Relaxed structures: Hg3ZnSe2Te2

In Hg3ZnSe2Te2, one Te atom in 8 (next to 4 Hg) was replaced by S, As or I. All runs used one cell of 32 atoms, in which the atoms and the lattice relaxed.

Hg3ZnSe2Te2 (Pm), relaxed in r2SCAN:
{"group": "Pm", "cell": {"a": 7.685, "b": 4.393, "c": 7.724, "beta": 109.75}, "sites": [["Hg", "1a", 0.4964, 0, 0.5091], ["Hg", "1a", 0.9858, 0, 0.9724], ["Hg", "1b", 0.5079, 0.5, 0.9904], ["Se", "1a", 0.8831, 0, 0.6081], ["Se", "1b", 0.3561, 0.5, 0.6245], ["Te", "1a", 0.3728, 0, 0.1256], ["Te", "1b", 0.8895, 0.5, 0.1489], ["Zn", "1b", 0.0084, 0.5, 0.5208]]}

Hg3ZnSe2Te2 (Pm), relaxed in B3LYP:
{"group": "Pm", "cell": {"a": 7.854, "b": 4.5, "c": 7.866, "beta": 109.81}, "sites": [["Hg", "1a", 0.4964, 0, 0.5082], ["Hg", "1a", 0.9882, 0, 0.9761], ["Hg", "1b", 0.5055, 0.5, 0.9911], ["Se", "1a", 0.8844, 0, 0.6113], ["Se", "1b", 0.3576, 0.5, 0.6238], ["Te", "1a", 0.3734, 0, 0.1253], ["Te", "1b", 0.8859, 0.5, 0.1452], ["Zn", "1b", 0.0086, 0.5, 0.5189]]}

S substituting for Te (next to 4 Hg) in Hg3ZnSe2Te2 (Pm), 1 in 8, relaxed in r2SCAN:
32
Lattice="5.0598 0 7.2087 -7.6168 8.7324 0.0192 -7.6168 -8.7324 0.0192" pbc="T T T"
Hg -11.539 -2.045 0.104
Hg -11.539 2.045 0.104
Te -5.094 -4.314 0.906
Te -5.049 0 0.908
Te -5.094 4.314 0.906
S -12.753 0 0.977
Te -8.756 -6.553 1.085
Te -8.938 -2.133 1.101
Te -8.938 2.133 1.101
Te -8.756 6.553 1.085
Hg -12.697 0 3.564
Hg -5.151 -4.287 3.693
Hg -5.168 0 3.687
Hg -5.151 4.287 3.693
Zn -8.879 -2.19 3.779
Zn -1.259 -2.172 3.756
Zn -8.879 2.19 3.779
Zn -1.259 2.172 3.756
Se -2.444 -4.343 4.392
Se 1.16 -2.169 4.431
Se -10.053 0 4.426
Se -2.445 0 4.391
Se 1.16 2.169 4.431
Se -2.444 4.343 4.392
Se -6.533 -2.151 4.612
Se -6.533 2.151 4.612
Hg -2.626 -4.273 7.032
Hg -2.553 0 7.036
Hg -2.626 4.273 7.032
Hg 1.437 -2.169 7.07
Hg -10.052 0 7.08
Hg 1.437 2.169 7.07

S substituting for Te (next to 4 Hg) in Hg3ZnSe2Te2 (Pm), 1 in 8, relaxed in PBEsol:
32
Lattice="5.0212 0 7.1495 -7.5485 8.6727 0.0119 -7.5485 -8.6727 0.0119" pbc="T T T"
Hg -11.442 -2.028 0.068
Hg -11.442 2.028 0.068
Te -5.047 -4.289 0.894
Te -5.006 0 0.899
Te -5.047 4.289 0.894
S -12.634 0 0.952
Te -8.688 -6.51 1.065
Te -8.866 -2.12 1.081
Te -8.866 2.12 1.081
Te -8.688 6.51 1.065
Hg -12.569 0 3.519
Hg -5.084 -4.267 3.665
Zn -8.799 -2.172 3.735
Zn -1.248 -2.161 3.719
Hg -5.091 0 3.663
Zn -8.799 2.172 3.735
Zn -1.248 2.161 3.719
Hg -5.084 4.267 3.665
Se -2.423 -4.316 4.358
Se 1.161 -2.153 4.384
Se -9.962 0 4.383
Se -2.422 0 4.358
Se 1.161 2.153 4.384
Se -2.423 4.316 4.358
Se -6.457 -2.137 4.552
Se -6.457 2.137 4.552
Hg -2.594 -4.249 6.982
Hg 1.411 -2.154 7.003
Hg -9.948 0 7.024
Hg -2.528 0 6.987
Hg 1.411 2.154 7.003
Hg -2.594 4.249 6.982

S substituting for Te (next to 4 Hg) in Hg3ZnSe2Te2 (Pm), 1 in 8, relaxed in B3LYP:
32
Lattice="5.1729 0 7.338 -7.7884 8.9374 0.0205 -7.7884 -8.9374 0.0205" pbc="T T T"
Hg -11.781 -2.088 0.084
Hg -11.781 2.088 0.084
Te -5.201 -4.444 0.924
Te -5.174 0 0.923
Te -5.201 4.444 0.924
S -13.02 0 0.985
Te -9.137 -2.192 1.098
Te -1.203 -2.226 1.059
Te -9.137 2.192 1.098
Te -1.203 2.226 1.059
Hg -12.997 0 3.632
Hg -5.249 -4.402 3.757
Zn -9.078 -2.229 3.837
Zn -1.285 -2.224 3.809
Hg -5.279 0 3.751
Zn -9.078 2.229 3.837
Zn -1.285 2.224 3.809
Hg -5.249 4.402 3.757
Se -2.498 -4.445 4.497
Se 1.191 -2.222 4.515
Se -10.285 0 4.531
Se -2.501 0 4.49
Se 1.191 2.222 4.515
Se -2.498 4.445 4.497
Se -6.666 -2.206 4.672
Se -6.666 2.206 4.672
Hg -2.668 -4.397 7.193
Hg 1.418 -2.226 7.213
Hg -10.276 0 7.25
Hg -2.619 0 7.186
Hg 1.418 2.226 7.213
Hg -2.668 4.397 7.193

As substituting for Te (next to 4 Hg) in Hg3ZnSe2Te2 (Pm), 1 in 8, relaxed in r2SCAN:
32
Lattice="5.0455 0 7.2692 -7.5984 8.7225 0.0216 -7.5984 -8.7225 0.0216" pbc="T T T"
Hg -11.458 -2.031 0.04
Hg -11.458 2.031 0.04
Te -5.046 -4.337 0.943
As -12.688 0 0.931
Te -5.046 4.337 0.943
Te -5.084 0 0.971
Te -8.869 -2.197 1.098
Te -1.185 -2.128 1.088
Te -1.185 2.128 1.088
Te -8.869 2.197 1.098
Hg -12.801 0 3.471
Hg -5.126 -4.347 3.743
Hg -5.126 4.347 3.743
Zn -1.278 -2.203 3.806
Zn -8.854 -2.138 3.808
Hg -5.126 0 3.781
Zn -8.854 2.138 3.808
Zn -1.278 2.203 3.806
Se -10.07 0 4.433
Se -2.438 -4.378 4.456
Se 1.116 -2.168 4.524
Se -2.438 0 4.463
Se 1.116 2.168 4.524
Se -2.438 4.378 4.456
Se -6.489 -2.183 4.611
Se -6.489 2.183 4.611
Hg -2.577 -4.376 7.11
Hg -9.941 0 7.074
Hg -2.605 0 7.117
Hg -2.577 4.376 7.11
Hg 1.369 -2.142 7.152
Hg 1.369 2.142 7.152

As substituting for Te (next to 4 Hg) in Hg3ZnSe2Te2 (Pm), 1 in 8, relaxed in PBEsol:
32
Lattice="5.0045 0 7.2132 -7.5251 8.6644 0.0134 -7.5251 -8.6644 0.0134" pbc="T T T"
Te -4.994 -4.321 0.932
As -12.571 0 0.927
Te -4.994 4.321 0.932
Te -5.03 0 0.954
Te -8.798 -2.18 1.077
Te -1.195 -2.123 1.073
Te -1.195 2.123 1.073
Te -8.798 2.18 1.077
Hg -12.589 0 3.467
Hg -5.056 -4.323 3.714
Hg -5.055 0 3.74
Hg -5.056 4.323 3.714
Zn -1.261 -2.184 3.765
Zn -8.77 -2.133 3.761
Zn -8.77 2.133 3.761
Zn -1.261 2.184 3.765
Se -2.413 -4.346 4.425
Se -9.962 0 4.413
Se -2.411 0 4.43
Se -2.413 4.346 4.425
Se -6.411 -2.168 4.548
Se 1.126 -2.146 4.469
Se 1.126 2.146 4.469
Se -6.411 2.168 4.548
Hg -9.867 0 7.05
Hg -2.542 -4.341 7.063
Hg 1.334 -2.141 7.074
Hg -2.57 0 7.069
Hg 1.334 2.141 7.074
Hg -2.542 4.341 7.063
Hg -6.354 -2.01 7.207
Hg -6.354 2.01 7.207

I substituting for Te (next to 4 Hg) in Hg3ZnSe2Te2 (Pm), 1 in 8, relaxed in r2SCAN:
32
Lattice="5.1344 0 7.2832 -7.7169 8.8128 0.0109 -7.7169 -8.8128 0.0109" pbc="T T T"
Te -5.132 0 0.935
Te -5.197 -4.443 0.965
I -12.881 0 0.988
Te -5.197 4.443 0.965
Te -9.027 -2.156 1.083
Te -1.267 -2.241 1.07
Te -9.027 2.156 1.083
Te -1.267 2.241 1.07
Hg -5.108 -4.418 3.796
Zn -9.04 -2.257 3.803
Zn -1.259 -2.168 3.777
Hg -5.091 0 3.752
Zn -1.259 2.168 3.777
Zn -9.04 2.257 3.803
Hg -5.108 4.418 3.796
Hg 2.571 0 4.071
Se -6.615 -2.188 4.441
Se -2.432 0 4.449
Se -6.615 2.188 4.441
Se -2.439 -4.364 4.453
Se 1.133 -2.217 4.536
Se -10.162 0 4.46
Se 1.133 2.217 4.536
Se -2.439 4.364 4.453
Hg -6.293 -2.401 7.019
Hg -6.293 2.401 7.019
Hg -2.621 -4.341 7.121
Hg -2.548 0 7.114
Hg 4.886 0 7.063
Hg -2.621 4.341 7.121
Hg 1.302 -2.252 7.22
Hg 1.302 2.252 7.22

I substituting for Te (next to 4 Hg) in Hg3ZnSe2Te2 (Pm), 1 in 8, relaxed in PBEsol:
32
Lattice="5.0861 0 7.2189 -7.64 8.7495 0.0078 -7.64 -8.7495 0.0078" pbc="T T T"
Te -5.077 0 0.922
Te -5.147 -4.398 0.952
I -12.75 0 0.974
Te -5.147 4.398 0.952
Te -1.243 -2.223 1.062
Te -8.926 -2.141 1.072
Te -8.926 2.141 1.072
Te -1.243 2.223 1.062
Zn -1.254 -2.154 3.748
Hg -5.054 0 3.712
Zn -1.254 2.154 3.748
Hg -5.07 -4.381 3.755
Zn -8.945 -2.24 3.765
Zn -8.945 2.24 3.765
Hg -5.07 4.381 3.755
Hg 2.55 0 4.005
Se -2.427 -4.333 4.405
Se -6.533 -2.171 4.411
Se -10.059 0 4.408
Se -2.425 0 4.405
Se -6.533 2.171 4.411
Se -2.427 4.333 4.405
Se 1.132 -2.201 4.493
Se 1.132 2.201 4.493
Hg -2.598 -4.315 7.048
Hg -6.245 -2.362 6.984
Hg -2.522 0 7.046
Hg 4.864 0 7
Hg -6.245 2.362 6.984
Hg -2.598 4.315 7.048
Hg 1.305 -2.229 7.148
Hg 1.305 2.229 7.148
